Relaxed structures: ZrTiV2Si8

One point defect at a time was put into ZrTiV2Si8: Si vacancy (next to 6 Si, 2 Ti, 2 V and 2 Zr); V vacancy (10-fold site); N interstitial. The perfect cell has 36 atoms. Its lattice was held, and the atoms relaxed.

ZrTiV2Si8 (P1), relaxed in r2SCAN:
36
Lattice="-7.6887 -1.7588 -0.0405 -3.3134 3.5177 6.2828 -4.3752 5.2765 -6.3233" pbc="T T T"
V -11.188 3.519 -4.885
Zr -6.86 5.276 -4.628
Si -9.522 1.759 -3.978
Si -9.522 5.276 -3.978
Si -4.87 3.517 -3.612
Si -7.135 3.518 -2.629
Si -7.135 7.035 -2.629
Si -10.316 3.518 -2.438
Ti -5.205 1.759 -1.752
Ti -5.205 5.276 -1.752
V -8.632 1.76 -1.543
V -8.632 5.277 -1.543
Si -3.458 3.518 -0.863
Si -11.147 5.276 -0.904
Si -6.453 0 -0.35
Si -6.453 3.518 -0.35
Si -6.453 7.035 -0.35
Si -8.71 0 0.288
Si -8.71 3.518 0.288
Si -8.71 7.035 0.288
Si -4.35 1.759 0.73
Si -12.038 3.518 0.689
Si -12.038 7.035 0.689
V -6.813 1.76 1.438
V -6.813 5.277 1.438
Zr -10.173 1.758 1.655
Zr -10.173 5.276 1.655
Si -5.147 3.518 2.346
Si -8.183 -0.001 2.671
Si -8.183 3.517 2.671
Si -10.449 3.518 3.654
Si -5.941 1.759 3.886
Si -5.941 5.277 3.886
Ti -8.519 1.759 4.531
V -4.256 3.518 4.78
Si -6.772 3.518 5.419

ZrTiV2Si8 (P1), relaxed in PBEsol:
36
Lattice="-7.6051 -1.7554 -0.0021 -3.3088 3.5108 6.2729 -4.2963 5.2662 -6.2749" pbc="T T T"
V -11.056 3.511 -4.813
Zr -6.751 5.266 -4.569
Si -9.394 1.755 -3.911
Si -9.394 5.266 -3.911
Si -4.779 3.51 -3.562
Si -7.069 3.511 -2.599
Si -7.069 7.022 -2.599
Si -10.188 3.511 -2.374
Ti -5.15 1.755 -1.723
Ti -5.15 5.266 -1.723
V -8.51 1.756 -1.484
V -8.51 5.267 -1.484
Si -3.411 3.511 -0.841
Si -11.016 5.266 -0.843
Si -6.374 0 -0.313
Si -6.374 3.511 -0.313
Si -6.374 7.022 -0.313
Si -8.644 0 0.321
Si -8.644 3.511 0.321
Si -8.644 7.022 0.321
Si -4.306 1.755 0.75
Si -11.911 3.511 0.748
Si -11.911 7.022 0.748
V -6.76 1.756 1.462
V -6.76 5.266 1.462
Zr -10.06 1.755 1.704
Zr -10.06 5.266 1.704
Si -5.098 3.511 2.364
Si -8.088 -0.001 2.711
Si -8.088 3.51 2.711
Si -10.377 3.511 3.674
Si -5.891 1.755 3.901
Si -5.891 5.266 3.901
Ti -8.459 1.755 4.55
V -4.213 3.512 4.791
Si -6.72 3.511 5.432

A neutral Si vacancy (next to 6 Si, 2 Ti, 2 V and 2 Zr) in ZrTiV2Si8 (P1), 36-atom cell, relaxed in r2SCAN:
35
Lattice="-7.6887 -1.7588 -0.0405 -3.3134 3.5177 6.2828 -4.3752 5.2765 -6.3233" pbc="T T T"
V -11.198 3.458 -4.978
Zr -6.876 5.272 -4.615
Si -9.536 1.757 -3.992
Si -9.579 5.28 -4.008
Si -4.882 3.575 -3.616
Si -7.153 3.508 -2.618
Si -7.023 7.044 -2.635
Si -10.368 3.536 -2.466
Si -2.596 1.757 -2.372
Ti -5.209 1.755 -1.787
Ti -5.256 5.259 -1.713
V -8.613 1.745 -1.525
V -8.612 5.286 -1.534
Si -3.456 3.516 -0.864
Si -11.182 5.28 -0.94
Si -6.449 7.028 -0.355
Si -6.433 0.005 -0.338
Si -6.407 3.519 -0.338
Si -8.705 3.519 0.274
Si -8.729 7.04 0.276
Si -8.586 -0.005 0.508
Si -4.34 1.761 0.722
Si -12.049 3.514 0.684
Si -12.04 7.037 0.68
V -6.818 1.808 1.338
V -6.854 5.277 1.436
Zr -10.179 1.768 1.658
Zr -10.173 5.273 1.654
Si -5.152 3.514 2.338
Si -8.188 3.46 2.667
Si -10.458 3.521 3.666
Si -5.98 1.743 3.855
Ti -8.562 1.787 4.568
V -4.224 3.521 4.807
Si -6.765 3.518 5.424

A neutral Si vacancy (next to 6 Si, 2 Ti, 2 V and 2 Zr) in ZrTiV2Si8 (P1), 36-atom cell, relaxed in PBEsol:
35
Lattice="-7.6051 -1.7554 -0.0021 -3.3088 3.5108 6.2729 -4.2963 5.2662 -6.2749" pbc="T T T"
V -11.064 3.457 -4.899
Zr -6.768 5.26 -4.558
Si -9.408 1.753 -3.922
Si -9.45 5.271 -3.94
Si -4.79 3.563 -3.565
Si -7.084 3.503 -2.591
Si -6.952 7.03 -2.608
Si -10.237 3.53 -2.402
Si -2.554 1.753 -2.346
Ti -5.152 1.752 -1.757
Ti -5.196 5.252 -1.691
V -8.495 1.742 -1.465
V -8.491 5.278 -1.478
Si -11.051 5.27 -0.877
Si -3.409 3.51 -0.842
Si -6.348 0.005 -0.301
Si -6.334 3.514 -0.305
Si -6.375 7.013 -0.319
Si -8.64 3.513 0.309
Si -8.664 7.026 0.311
Si -8.516 -0.005 0.538
Si -4.292 1.758 0.742
Si -11.92 3.507 0.743
Si -11.911 7.023 0.74
V -6.764 1.801 1.368
V -6.796 5.266 1.463
Zr -10.066 1.766 1.706
Zr -10.061 5.262 1.703
Si -5.103 3.506 2.359
Si -8.092 3.458 2.708
Si -10.384 3.512 3.687
Si -5.93 1.74 3.871
Ti -8.499 1.779 4.582
V -4.188 3.512 4.814
Si -6.714 3.51 5.436

A neutral V vacancy (10-fold site) in ZrTiV2Si8 (P1), 36-atom cell, relaxed in r2SCAN:
35
Lattice="-7.6887 -1.7588 -0.0405 -3.3134 3.5177 6.2828 -4.3752 5.2765 -6.3233" pbc="T T T"
Zr -6.868 5.278 -4.621
Si -9.594 1.773 -4.024
Si -9.568 5.265 -4.025
Si -12.492 5.196 -3.681
Si -4.804 3.574 -3.625
Si -7.113 3.509 -2.647
Si -7.085 7.023 -2.585
Si -10.369 3.52 -2.495
Ti -5.221 1.754 -1.754
Ti -5.232 5.278 -1.741
V -8.634 5.24 -1.551
V -8.654 1.794 -1.547
Si -3.476 3.525 -0.855
Si -11.143 5.271 -0.905
Si -6.505 3.504 -0.37
Si -6.409 7.153 -0.256
Si -6.384 -0.101 -0.246
Si -8.647 -0.003 0.293
Si -8.77 3.523 0.268
Si -8.66 7.032 0.285
Si -4.346 1.773 0.724
Si -12.034 3.508 0.703
Si -12.154 7.027 0.67
V -6.826 5.264 1.404
V -6.832 1.769 1.452
Zr -10.168 1.757 1.675
Zr -10.196 5.282 1.651
Si -5.138 3.516 2.359
Si -8.21 3.536 2.65
Si -10.429 3.541 3.708
Si -5.91 1.755 3.893
Si -5.937 5.276 3.891
Ti -8.51 1.761 4.51
V -4.215 3.521 4.765
Si -6.748 3.518 5.414

A neutral V vacancy (10-fold site) in ZrTiV2Si8 (P1), 36-atom cell, relaxed in PBEsol:
35
Lattice="-7.6051 -1.7554 -0.0021 -3.3088 3.5108 6.2729 -4.2963 5.2662 -6.2749" pbc="T T T"
Zr -6.764 5.265 -4.561
Si -9.463 1.771 -3.952
Si -9.441 5.252 -3.953
Si -4.705 3.582 -3.578
Si -12.306 5.169 -3.597
Si -7.038 3.503 -2.61
Si -7.018 7.007 -2.557
Si -10.247 3.513 -2.431
Ti -5.166 1.752 -1.726
Ti -5.18 5.27 -1.703
V -8.534 1.79 -1.486
V -8.515 5.228 -1.492
Si -3.429 3.518 -0.83
Si -11.012 5.261 -0.841
Si -6.419 3.495 -0.326
Si -6.323 -0.107 -0.223
Si -6.343 7.149 -0.223
Si -8.592 -0.006 0.328
Si -8.703 3.516 0.304
Si -8.603 7.022 0.318
Si -4.304 1.767 0.743
Si -12.012 7.014 0.727
Si -11.903 3.504 0.764
V -6.772 5.265 1.422
V -6.779 1.754 1.47
Zr -10.056 1.751 1.725
Zr -10.08 5.276 1.702
Si -5.092 3.509 2.375
Si -8.109 3.529 2.69
Si -10.359 3.535 3.719
Si -5.859 1.751 3.908
Si -5.887 5.268 3.907
Ti -8.447 1.754 4.522
V -4.175 3.516 4.776
Si -6.699 3.511 5.426

A neutral N interstitial in ZrTiV2Si8 (P1), 36-atom cell, relaxed in r2SCAN:
37
Lattice="-7.6887 -1.7588 -0.0405 -3.3134 3.5177 6.2828 -4.3752 5.2765 -6.3233" pbc="T T T"
V -11.399 3.477 -4.616
Zr -6.909 5.273 -4.565
Si -9.556 1.764 -3.894
Si -9.562 5.258 -3.905
Si -4.935 3.495 -3.485
Si -7.188 7.063 -2.572
Si -7.166 3.505 -2.544
Si -2.678 1.781 -2.383
Si -10.347 3.5 -2.36
Ti -5.265 1.711 -1.68
Ti -5.283 5.324 -1.635
V -8.685 1.772 -1.488
V -8.652 5.251 -1.501
Si -11.126 5.271 -0.895
Si -3.528 3.511 -0.803
Si -6.517 -0.147 -0.338
Si -6.456 3.516 -0.255
Si -6.51 7.182 -0.329
N -13.459 7.038 0.041
Si -8.743 -0.031 0.305
Si -8.746 3.526 0.306
Si -8.722 7.061 0.342
Si -12.078 3.539 0.744
Si -11.845 7.037 0.702
Si -4.38 1.738 0.762
V -6.818 1.643 1.393
V -6.853 5.388 1.441
Zr -10.203 1.761 1.675
Zr -10.209 5.282 1.701
Si -5.205 3.529 2.328
Si -8.151 3.544 2.638
Si -8.246 -0.011 2.703
Si -10.474 3.507 3.692
Si -5.921 1.757 3.88
Ti -8.442 1.78 4.36
V -4.309 3.537 4.758
Si -6.741 3.538 5.412

A neutral N interstitial in ZrTiV2Si8 (P1), 36-atom cell, relaxed in PBEsol:
37
Lattice="-7.6051 -1.7554 -0.0021 -3.3088 3.5108 6.2729 -4.2963 5.2662 -6.2749" pbc="T T T"
V -11.263 3.467 -4.566
Zr -6.801 5.266 -4.496
Si -9.422 1.765 -3.837
Si -9.438 5.242 -3.844
Si -12.443 5.256 -3.525
Si -4.843 3.486 -3.43
Si -7.096 3.495 -2.51
Si -7.123 7.053 -2.546
Si -2.638 1.781 -2.365
Si -10.22 3.491 -2.301
Ti -5.217 1.708 -1.643
Ti -5.228 5.312 -1.607
V -8.568 1.76 -1.43
V -8.534 5.245 -1.444
Si -3.481 3.502 -0.781
Si -10.999 5.258 -0.835
Si -6.446 -0.136 -0.304
Si -6.434 7.158 -0.298
Si -6.377 3.511 -0.208
N -13.307 7.025 0.119
Si -8.682 -0.03 0.344
Si -8.676 3.516 0.341
Si -8.658 7.05 0.372
Si -4.334 1.732 0.786
Si -11.944 3.533 0.799
Si -11.689 7.023 0.769
V -6.768 1.626 1.41
V -6.795 5.396 1.452
Zr -10.09 1.758 1.724
Zr -10.087 5.267 1.751
Si -5.166 3.523 2.342
Si -8.042 3.537 2.675
Si -10.4 3.501 3.708
Si -5.877 1.752 3.896
Ti -8.391 1.779 4.4
V -4.274 3.536 4.765
Si -6.694 3.535 5.429
